Computed properties of V2PdN (R-3m)

V2PdN was derived from Ti2PdN (R-3m) by replacing Ti by V.

Method
The geometry is from r2SCAN (our DFT code, 500 eV cutoff) under symmetry constraints. Values from PBEsol (our DFT code) follow a separate relaxation.

Computing times, on virtual CPUs of a shared AMD EPYC server
Method | k-points | One run
r2SCAN (our DFT code) | 15×15×15 | 60 s on 1 CPU
PBEsol (our DFT code) | 15×15×15 | 40 s on 1 CPU
r2SCAN+rVV10 (VASP) | 15×15×15 | not given
TM (VASP) | 15×15×15 | not given
HSE06 (our DFT code) | 12×12×12 | 35 s on 8 CPUs
HSE12+SOC (our DFT code) | 12×12×12 | 2.4 min on 16 CPUs
RPA@r2SCAN (VASP) | n/a | not given
One run is the wall time to compute the 4-atom cell from scratch, at fixed geometry with those k-points, plus any analysis of its bands, orbitals and charges, which differs between methods. The RPA's time for a cell covers about twenty starts of its program, on the primitive cell and several k-meshes, which count as one run.

The plasma energy is the unscreened one, from the bands' slopes on the Fermi surface, which was sampled on a fine grid of its own, and not on the k-mesh. It is not the plasmon's energy, which is shifted by transitions between bands. Among metals that have been measured, Drude fits to optical data mostly come within 10% of such values for simple and noble metals. They are up to about 40% lower for transition metals and their compounds, and lower still for strongly correlated ones. The mean over directions is a root mean square. The resistivity is only the part that phonons cause in a perfect, ordered crystal, by the Boltzmann equation with harmonic phonons and no thermal expansion. In tests, half of 74 compounds measured 1.1 to 2 times r2SCAN's value, or 1.2 to 2.1 times PBEsol's, in part from their defects. A quarter measured more, carbides often several times as much, and a few about a third less than was computed. With a mean free path under about 3 nm a real metal's resistivity begins to saturate. That is left out, and may be why PBEsol puts titanium's and vanadium's about 25% high. Vanadium's is 60% high in r2SCAN, which makes its coupling too strong. The mean over directions is the inverse of the mean conductivity, and is near a polycrystal's value.

Structure
data_V2PdN
_symmetry_space_group_name_H-M 'R-3m'
_symmetry_Int_Tables_number 166
_cell_length_a 2.878
_cell_length_b 2.878
_cell_length_c 19.384
_cell_angle_alpha 90
_cell_angle_beta 90
_cell_angle_gamma 120
loop_
_atom_site_label
_atom_site_fract_x
_atom_site_fract_y
_atom_site_fract_z
N1 0 0 0.5
V1 0 0 0.2213
Pd1 0 0 0

Stability
At 0 K, r2SCAN finds no imaginary vibration in a supercell of 500 atoms. The RPA's numerical error is about 5 meV per atom in a crystal with a clear gap and 15 in one without, or at times three times that, so it doesn't resolve smaller differences. In RPA@r2SCAN (VASP), at the r2SCAN geometry, this crystal's formation energy from the elements is −0.715 eV/atom.

Properties
Property | r2SCAN | PBEsol
Formation energy (eV/atom) | −0.782 | −0.830
Volume per atom (Å³) | 11.59 | 11.38
Resistivity from phonons at 300 K (mean over directions), in μΩ cm | 27.7 | 20.7
Drude plasma energy (mean over directions), in eV | 5.14 | 5.20

It has no band gap in r2SCAN, and the states at the Fermi level are mainly V d. It has none in HSE06 or HSE12+SOC either.